Relaxed structures: ZrTi2Ru3

In ZrTi2Ru3, every Zr atom was replaced by Nb, Hf or Ta. Each began in the structure of ZrTi2Ru3, and the atoms and the lattice relaxed within its symmetry.

ZrTi2Ru3 (P4/mmm), relaxed in OFR2 (VASP):
{"group": "P4/mmm", "cell": {"a": 3.116, "c": 9.379}, "sites": [["Ru", "1d", 0.5, 0.5, 0.5], ["Ru", "2h", 0.5, 0.5, 0.1797], ["Ti", "2g", 0, 0, 0.3387], ["Zr", "1a", 0, 0, 0]]}

ZrTi2Ru3 (P4/mmm), relaxed in HSE06 (our DFT code):
{"group": "P4/mmm", "cell": {"a": 3.118, "c": 9.388}, "sites": [["Ru", "1d", 0.5, 0.5, 0.5], ["Ru", "2h", 0.5, 0.5, 0.1793], ["Ti", "2g", 0, 0, 0.3386], ["Zr", "1a", 0, 0, 0]]}

NbTi2Ru3 (P4/mmm), relaxed in OFR2 (VASP):
{"group": "P4/mmm", "cell": {"a": 3.071, "c": 9.325}, "sites": [["Nb", "1a", 0, 0, 0], ["Ru", "1d", 0.5, 0.5, 0.5], ["Ru", "2h", 0.5, 0.5, 0.1764], ["Ti", "2g", 0, 0, 0.337]]}

NbTi2Ru3 (P4/mmm), relaxed in HSE06 (our DFT code):
{"group": "P4/mmm", "cell": {"a": 3.071, "c": 9.322}, "sites": [["Nb", "1a", 0, 0, 0], ["Ru", "1d", 0.5, 0.5, 0.5], ["Ru", "2h", 0.5, 0.5, 0.1764], ["Ti", "2g", 0, 0, 0.3365]]}

HfTi2Ru3 (P4/mmm), relaxed in PBEsol (our DFT code):
{"group": "P4/mmm", "cell": {"a": 3.103, "c": 9.307}, "sites": [["Hf", "1a", 0, 0, 0], ["Ru", "1d", 0.5, 0.5, 0.5], ["Ru", "2h", 0.5, 0.5, 0.1774], ["Ti", "2g", 0, 0, 0.3382]]}

HfTi2Ru3 (P4/mmm), relaxed in OFR2 (VASP):
{"group": "P4/mmm", "cell": {"a": 3.11, "c": 9.318}, "sites": [["Hf", "1a", 0, 0, 0], ["Ru", "1d", 0.5, 0.5, 0.5], ["Ru", "2h", 0.5, 0.5, 0.1765], ["Ti", "2g", 0, 0, 0.3379]]}

HfTi2Ru3 (P4/mmm), relaxed in HSE06 (our DFT code):
{"group": "P4/mmm", "cell": {"a": 3.114, "c": 9.36}, "sites": [["Hf", "1a", 0, 0, 0], ["Ru", "1d", 0.5, 0.5, 0.5], ["Ru", "2h", 0.5, 0.5, 0.1777], ["Ti", "2g", 0, 0, 0.3381]]}

TaTi2Ru3 (P4/mmm), relaxed in r2SCAN (our DFT code):
{"group": "P4/mmm", "cell": {"a": 3.096, "c": 9.282}, "sites": [["Ru", "1d", 0.5, 0.5, 0.5], ["Ru", "2h", 0.5, 0.5, 0.1716], ["Ta", "1a", 0, 0, 0], ["Ti", "2g", 0, 0, 0.3377]]}

TaTi2Ru3 (P4/mmm), relaxed in OFR2 (VASP):
{"group": "P4/mmm", "cell": {"a": 3.083, "c": 9.261}, "sites": [["Ru", "1d", 0.5, 0.5, 0.5], ["Ru", "2h", 0.5, 0.5, 0.1726], ["Ta", "1a", 0, 0, 0], ["Ti", "2g", 0, 0, 0.3376]]}

TaTi2Ru3 (P4/mmm), relaxed in HSE06 (our DFT code):
{"group": "P4/mmm", "cell": {"a": 3.082, "c": 9.267}, "sites": [["Ru", "1d", 0.5, 0.5, 0.5], ["Ru", "2h", 0.5, 0.5, 0.1727], ["Ta", "1a", 0, 0, 0], ["Ti", "2g", 0, 0, 0.3373]]}

NbTi2Ru3 (P4/mmm), held on the lattice of ZrTi2Ru3, relaxed in r2SCAN (our DFT code):
{"group": "P4/mmm", "cell": {"a": 3.13, "c": 9.418}, "sites": [["Nb", "1a", 0, 0, 0], ["Ru", "1d", 0.5, 0.5, 0.5], ["Ru", "2h", 0.5, 0.5, 0.175], ["Ti", "2g", 0, 0, 0.3369]]}

NbTi2Ru3 (P4/mmm), held on the lattice of ZrTi2Ru3, relaxed in PBEsol (our DFT code):
{"group": "P4/mmm", "cell": {"a": 3.106, "c": 9.359}, "sites": [["Nb", "1a", 0, 0, 0], ["Ru", "1d", 0.5, 0.5, 0.5], ["Ru", "2h", 0.5, 0.5, 0.1755], ["Ti", "2g", 0, 0, 0.337]]}

NbTi2Ru3 (P4/mmm), held on the lattice of ZrTi2Ru3, relaxed in OFR2 (VASP):
{"group": "P4/mmm", "cell": {"a": 3.116, "c": 9.379}, "sites": [["Nb", "1a", 0, 0, 0], ["Ru", "1d", 0.5, 0.5, 0.5], ["Ru", "2h", 0.5, 0.5, 0.1752], ["Ti", "2g", 0, 0, 0.3368]]}

NbTi2Ru3 (P4/mmm), held on the lattice of ZrTi2Ru3, relaxed in HSE06 (our DFT code):
{"group": "P4/mmm", "cell": {"a": 3.118, "c": 9.387}, "sites": [["Nb", "1a", 0, 0, 0], ["Ru", "1d", 0.5, 0.5, 0.5], ["Ru", "2h", 0.5, 0.5, 0.1753], ["Ti", "2g", 0, 0, 0.3363]]}
